Relaxed structures: PdHf2

One point defect at a time was put into PdHf2: Pd vacancy; O interstitial. The perfect cell has 24 atoms. Its lattice was held, and the atoms relaxed.

PdHf2 (Fm-3m), relaxed in r2SCAN:
{"group": "Fm-3m", "cell": {"a": 6.425}, "sites": [["Hf", "8c", 0.25, 0.25, 0.25], ["Pd", "4a", 0, 0, 0]]}

PdHf2 (Fm-3m), relaxed in r2SCAN+D3(BJ):
{"group": "Fm-3m", "cell": {"a": 6.398}, "sites": [["Hf", "8c", 0.25, 0.25, 0.25], ["Pd", "4a", 0, 0, 0]]}

A neutral Pd vacancy in PdHf2 (Fm-3m), 24-atom cell, relaxed in r2SCAN:
{"group": "Fm-3m", "cell": {"a": 12.851}, "sites": [["Hf", "32f", 0.1202, 0.1202, 0.1202], ["Hf", "32f", 0.1264, 0.1264, 0.3736], ["Pd", "4b", 0, 0, 0.5], ["Pd", "24d", 0, 0.25, 0.25]]}

A neutral Pd vacancy in PdHf2 (Fm-3m), 24-atom cell, relaxed in PBE:
{"group": "Fm-3m", "cell": {"a": 12.911}, "sites": [["Hf", "32f", 0.1203, 0.1203, 0.1203], ["Hf", "32f", 0.1263, 0.1263, 0.3737], ["Pd", "4b", 0, 0, 0.5], ["Pd", "24d", 0, 0.25, 0.25]]}

A neutral Pd vacancy in PdHf2 (Fm-3m), 24-atom cell, relaxed in r2SCAN+D3(BJ):
{"group": "Fm-3m", "cell": {"a": 12.796}, "sites": [["Hf", "32f", 0.1199, 0.1199, 0.1199], ["Hf", "32f", 0.1265, 0.1265, 0.3735], ["Pd", "4b", 0, 0, 0.5], ["Pd", "24d", 0, 0.25, 0.25]]}

A neutral O interstitial in PdHf2 (Fm-3m), 24-atom cell, relaxed in r2SCAN:
{"group": "Fm-3m", "cell": {"a": 12.851}, "sites": [["Hf", "32f", 0.1196, 0.1196, 0.3804], ["Hf", "32f", 0.1274, 0.1274, 0.1274], ["O", "4b", 0, 0, 0.5], ["Pd", "8c", 0.25, 0.25, 0.25], ["Pd", "24e", 0, 0, 0.239]]}

A neutral O interstitial in PdHf2 (Fm-3m), 24-atom cell, relaxed in PBE:
{"group": "Fm-3m", "cell": {"a": 12.911}, "sites": [["Hf", "32f", 0.1203, 0.1203, 0.3797], ["Hf", "32f", 0.1273, 0.1273, 0.1273], ["O", "4b", 0, 0, 0.5], ["Pd", "8c", 0.25, 0.25, 0.25], ["Pd", "24e", 0, 0, 0.2391]]}

A neutral O interstitial in PdHf2 (Fm-3m), 24-atom cell, relaxed in r2SCAN+D3(BJ):
{"group": "Fm-3m", "cell": {"a": 12.796}, "sites": [["Hf", "32f", 0.1197, 0.1197, 0.3803], ["Hf", "32f", 0.1274, 0.1274, 0.1274], ["O", "4b", 0, 0, 0.5], ["Pd", "8c", 0.25, 0.25, 0.25], ["Pd", "24e", 0, 0, 0.2389]]}
